Computed properties of RuCu4Ni (Amm2)

RuCu4Ni was built from RuCo4Ni (Amm2; itself made from Co by substitution) by replacing Co by Cu.

Method
We optimised the atoms and lattice with plane-wave PBEsol in VASP, keeping the symmetry. For comparison we relaxed it with the machine-learned potential SevenNet-l3i5.

Computing times, on virtual CPUs of a shared Intel Xeon server
Method | k-points | One run
PBEsol (VASP) | 15×10×15 | 2.1 min on 8 CPUs
r2SCAN (VASP) | 15×10×15 | 7.3 min on 6 CPUs
SevenNet-l3i5 | n/a | under 1 s on 1 CPU
One run is the wall time to compute the 6-atom cell from scratch, at fixed geometry with those k-points, plus any analysis of its bands, orbitals and charges, which differs between methods.

The properties listed below are for a state with no moment on Ni. The density of states is a broadened average over interpolated bands, and can be 20% or more from the value at the Fermi level itself.

Structure
The crystal is orthorhombic (Amm2). Its primitive cell in POSCAR format:
RuCu4Ni
1.0
0 -2.503 0
4.2114 0 0
0 1.2515 6.6194
Cu Ni Ru
4 1 1
Direct
0.8873 0 0.7746
0.4408 0.5 0.8817
0.2256 0 0.4512
0.5535 0 0.107
0.7783 0.5 0.5566
0.1145 0.5 0.2289

Properties
Method | Formation energy (eV/atom) | Volume per atom (Å³) | Bulk modulus (GPa) | Density of states at E_F (states/eV per atom)
PBEsol | 0.143 | 11.63 | n/a | 0.82
SevenNet-l3i5 | 0.126 | 12.21 | 180 | n/a

It has no band gap in PBEsol, and the states at the Fermi level are mainly Ru d, Ni d and Cu d.

Stability
At 0 K, SevenNet-l3i5 finds no imaginary vibration in a supercell of 48 atoms. In PBEsol it is unstable against its elements.